Relaxed structures: K2LiGaF6

In K2LiGaF6, one Ga atom in 4 was replaced by Zn or Ge. All runs used one cell of 40 atoms, in which the atoms and the lattice relaxed.

Zn substituting for Ga in K2LiGaF6 (Fm-3m), 1 in 4, spin-polarized, relaxed in r2SCAN:
{"group": "Pm-3m", "cell": {"a": 7.932}, "sites": [["F", "6e", 0, 0, 0.2606], ["F", "6f", 0.2554, 0.5, 0.5], ["F", "12h", 0, 0.2396, 0.5], ["Ga", "3d", 0, 0, 0.5], ["K", "8g", 0.2506, 0.2506, 0.2506], ["Li", "1a", 0, 0, 0], ["Li", "3c", 0, 0.5, 0.5], ["Zn", "1b", 0.5, 0.5, 0.5]]}

Zn substituting for Ga in K2LiGaF6 (Fm-3m), 1 in 4, spin-polarized, relaxed in PBEsol:
{"group": "Pm-3m", "cell": {"a": 7.957}, "sites": [["F", "6e", 0, 0, 0.2605], ["F", "6f", 0.2551, 0.5, 0.5], ["F", "12h", 0, 0.2398, 0.5], ["Ga", "3d", 0, 0, 0.5], ["K", "8g", 0.251, 0.251, 0.251], ["Li", "1a", 0, 0, 0], ["Li", "3c", 0, 0.5, 0.5], ["Zn", "1b", 0.5, 0.5, 0.5]]}

Ge substituting for Ga in K2LiGaF6 (Fm-3m), 1 in 4, spin-polarized, relaxed in r2SCAN:
{"group": "Pm-3m", "cell": {"a": 7.966}, "sites": [["F", "6e", 0, 0, 0.2606], ["F", "6f", 0.2506, 0.5, 0.5], ["F", "12h", 0, 0.2382, 0.5], ["Ga", "3d", 0, 0, 0.5], ["Ge", "1b", 0.5, 0.5, 0.5], ["K", "8g", 0.2485, 0.2485, 0.2485], ["Li", "1a", 0, 0, 0], ["Li", "3c", 0, 0.5, 0.5]]}

Ge substituting for Ga in K2LiGaF6 (Fm-3m), 1 in 4, spin-polarized, relaxed in PBEsol:
{"group": "Pm-3m", "cell": {"a": 7.992}, "sites": [["F", "6e", 0, 0, 0.2603], ["F", "6f", 0.2508, 0.5, 0.5], ["F", "12h", 0, 0.2384, 0.5], ["Ga", "3d", 0, 0, 0.5], ["Ge", "1b", 0.5, 0.5, 0.5], ["K", "8g", 0.2483, 0.2483, 0.2483], ["Li", "1a", 0, 0, 0], ["Li", "3c", 0, 0.5, 0.5]]}
